Zr3Cu4Ga2 (P-62m)

This crystal was built from Zr3Cu4Ge2 (P-62m) by replacing Ge by Ga.

VASP relaxed the cell in PBEsol, with PBE PAW potentials (Cu, Ga_d, Zr_sv), a 500 eV cutoff, Gaussian smearing of 0.1 eV. A copy was also relaxed with the machine-learned potential SevenNet-0.

Computing times, on virtual CPUs of a shared server
Method | k-points | One run
PBEsol (VASP) | 6×6×8 | 2.8 min on 2 CPUs
TPSS (VASP) | 6×6×8 | 4.7 min on 6 CPUs
SevenNet-0 | n/a | under 1 s on 1 CPU
One run is the wall time to compute the 9-atom cell from scratch, at fixed geometry with those k-points, plus any analysis of its bands, orbitals and charges, which differs between methods.

The density of states is a broadened average over interpolated bands, and can be 20% or more from the value at the Fermi level itself.

The crystal is hexagonal (P-62m). Its primitive cell in extended XYZ format, in Å:
9
Lattice="5.5641 3.2124 0 -5.5641 3.2124 0 0 0 3.9418" pbc="T T T"
Cu 0 0 1.971
Cu 1.316 0.76 0
Cu 0 4.905 0
Cu -1.316 0.76 0
Ga 1.855 3.212 0
Ga -1.855 3.212 0
Zr -3.318 1.916 1.971
Zr 0 2.594 1.971
Zr 3.318 1.916 1.971

At 0 K, SevenNet-0 finds no imaginary vibration in a supercell of 72 atoms.

Property | PBEsol | SevenNet-0
Formation energy (eV/atom) | −0.394 | −0.329
Volume per atom (Å³) | 15.66 | 16.20
Bulk modulus (GPa) | n/a | 130
Density of states at E_F (states/eV per atom) | 0.55 | n/a

It has no band gap in PBEsol, and the states at the Fermi level are mainly Zr d and Cu d.